Relaxed structures: Pd2AuAl

In Pd2AuAl, every Au atom was replaced by Zn, Ag or Pt. Each began in the structure of Pd2AuAl, and the atoms and the lattice relaxed within its symmetry.

Pd2AuAl (P4/mmm), relaxed in MS-B86bl (VASP):
{"group": "P4/mmm", "cell": {"a": 2.915, "c": 7.054}, "sites": [["Al", "1d", 0.5, 0.5, 0.5], ["Au", "1c", 0.5, 0.5, 0], ["Pd", "2g", 0, 0, 0.2816]]}

Pd2AuAl (P4/mmm), relaxed in LAK (VASP):
{"group": "P4/mmm", "cell": {"a": 2.982, "c": 7.274}, "sites": [["Al", "1d", 0.5, 0.5, 0.5], ["Au", "1c", 0.5, 0.5, 0], ["Pd", "2g", 0, 0, 0.2886]]}

Pd2AuAl (P4/mmm), relaxed in HSE06 (our DFT code):
{"group": "P4/mmm", "cell": {"a": 2.952, "c": 6.952}, "sites": [["Al", "1d", 0.5, 0.5, 0.5], ["Au", "1c", 0.5, 0.5, 0], ["Pd", "2g", 0, 0, 0.2857]]}

Pd2AuAl (P4/mmm), relaxed in LDA (SIESTA):
{"group": "P4/mmm", "cell": {"a": 2.905, "c": 6.836}, "sites": [["Al", "1d", 0.5, 0.5, 0.5], ["Au", "1c", 0.5, 0.5, 0], ["Pd", "2g", 0, 0, 0.2816]]}

Pd2ZnAl (P4/mmm), relaxed in PBEsol (our DFT code):
{"group": "P4/mmm", "cell": {"a": 3.012, "c": 6.122}, "sites": [["Al", "1d", 0.5, 0.5, 0.5], ["Pd", "2g", 0, 0, 0.2566], ["Zn", "1c", 0.5, 0.5, 0]]}

Pd2ZnAl (P4/mmm), relaxed in MS-B86bl (VASP):
{"group": "P4/mmm", "cell": {"a": 3.026, "c": 6.153}, "sites": [["Al", "1d", 0.5, 0.5, 0.5], ["Pd", "2g", 0, 0, 0.2577], ["Zn", "1c", 0.5, 0.5, 0]]}

Pd2ZnAl (P4/mmm), relaxed in LAK (VASP):
{"group": "P4/mmm", "cell": {"a": 3.075, "c": 6.296}, "sites": [["Al", "1d", 0.5, 0.5, 0.5], ["Pd", "2g", 0, 0, 0.2601], ["Zn", "1c", 0.5, 0.5, 0]]}

Pd2ZnAl (P4/mmm), relaxed in HSE06 (our DFT code):
{"group": "P4/mmm", "cell": {"a": 2.997, "c": 6.33}, "sites": [["Al", "1d", 0.5, 0.5, 0.5], ["Pd", "2g", 0, 0, 0.2612], ["Zn", "1c", 0.5, 0.5, 0]]}

Pd2ZnAl (P4/mmm), relaxed in LDA (SIESTA):
{"group": "P4/mmm", "cell": {"a": 2.982, "c": 6.037}, "sites": [["Al", "1d", 0.5, 0.5, 0.5], ["Pd", "2g", 0, 0, 0.2553], ["Zn", "1c", 0.5, 0.5, 0]]}

Pd2AgAl (P4/mmm), relaxed in MS-B86bl (VASP):
{"group": "P4/mmm", "cell": {"a": 2.912, "c": 7.085}, "sites": [["Ag", "1c", 0.5, 0.5, 0], ["Al", "1d", 0.5, 0.5, 0.5], ["Pd", "2g", 0, 0, 0.2825]]}

Pd2AgAl (P4/mmm), relaxed in LAK (VASP):
{"group": "P4/mmm", "cell": {"a": 2.977, "c": 7.311}, "sites": [["Ag", "1c", 0.5, 0.5, 0], ["Al", "1d", 0.5, 0.5, 0.5], ["Pd", "2g", 0, 0, 0.2889]]}

Pd2AgAl (P4/mmm), relaxed in LDA (SIESTA):
{"group": "P4/mmm", "cell": {"a": 2.879, "c": 6.906}, "sites": [["Ag", "1c", 0.5, 0.5, 0], ["Al", "1d", 0.5, 0.5, 0.5], ["Pd", "2g", 0, 0, 0.2803]]}

Pd2PtAl (P4/mmm), relaxed in PBEsol (our DFT code):
{"group": "P4/mmm", "cell": {"a": 2.827, "c": 7.146}, "sites": [["Al", "1d", 0.5, 0.5, 0.5], ["Pd", "2g", 0, 0, 0.2765], ["Pt", "1c", 0.5, 0.5, 0]]}

Pd2PtAl (P4/mmm), relaxed in MS-B86bl (VASP):
{"group": "P4/mmm", "cell": {"a": 2.827, "c": 7.202}, "sites": [["Al", "1d", 0.5, 0.5, 0.5], ["Pd", "2g", 0, 0, 0.2758], ["Pt", "1c", 0.5, 0.5, 0]]}

Pd2PtAl (P4/mmm), relaxed in LAK (VASP):
{"group": "P4/mmm", "cell": {"a": 2.892, "c": 7.348}, "sites": [["Al", "1d", 0.5, 0.5, 0.5], ["Pd", "2g", 0, 0, 0.2826], ["Pt", "1c", 0.5, 0.5, 0]]}

Pd2PtAl (P4/mmm), relaxed in HSE06 (our DFT code):
{"group": "P4/mmm", "cell": {"a": 2.856, "c": 7.086}, "sites": [["Al", "1d", 0.5, 0.5, 0.5], ["Pd", "2g", 0, 0, 0.2811], ["Pt", "1c", 0.5, 0.5, 0]]}

Pd2ZnAl (P4/mmm), held on the lattice of Pd2AuAl, relaxed in r2SCAN (our DFT code):
{"group": "P4/mmm", "cell": {"a": 2.925, "c": 7.07}, "sites": [["Al", "1d", 0.5, 0.5, 0.5], ["Pd", "2g", 0, 0, 0.2633], ["Zn", "1c", 0.5, 0.5, 0]]}

Pd2ZnAl (P4/mmm), held on the lattice of Pd2AuAl, relaxed in PBEsol (our DFT code):
{"group": "P4/mmm", "cell": {"a": 2.905, "c": 7.023}, "sites": [["Al", "1d", 0.5, 0.5, 0.5], ["Pd", "2g", 0, 0, 0.2617], ["Zn", "1c", 0.5, 0.5, 0]]}

Pd2ZnAl (P4/mmm), held on the lattice of Pd2AuAl, relaxed in MS-B86bl (VASP):
{"group": "P4/mmm", "cell": {"a": 2.916, "c": 7.053}, "sites": [["Al", "1d", 0.5, 0.5, 0.5], ["Pd", "2g", 0, 0, 0.2636], ["Zn", "1c", 0.5, 0.5, 0]]}

Pd2ZnAl (P4/mmm), held on the lattice of Pd2AuAl, relaxed in LAK (VASP):
{"group": "P4/mmm", "cell": {"a": 2.982, "c": 7.276}, "sites": [["Al", "1d", 0.5, 0.5, 0.5], ["Pd", "2g", 0, 0, 0.2688], ["Zn", "1c", 0.5, 0.5, 0]]}

Pd2ZnAl (P4/mmm), held on the lattice of Pd2AuAl, relaxed in HSE06 (our DFT code):
{"group": "P4/mmm", "cell": {"a": 2.95, "c": 6.958}, "sites": [["Al", "1d", 0.5, 0.5, 0.5], ["Pd", "2g", 0, 0, 0.2671], ["Zn", "1c", 0.5, 0.5, 0]]}

Pd2ZnAl (P4/mmm), held on the lattice of Pd2AuAl, relaxed in LDA (SIESTA):
{"group": "P4/mmm", "cell": {"a": 2.904, "c": 6.84}, "sites": [["Al", "1d", 0.5, 0.5, 0.5], ["Pd", "2g", 0, 0, 0.2602], ["Zn", "1c", 0.5, 0.5, 0]]}
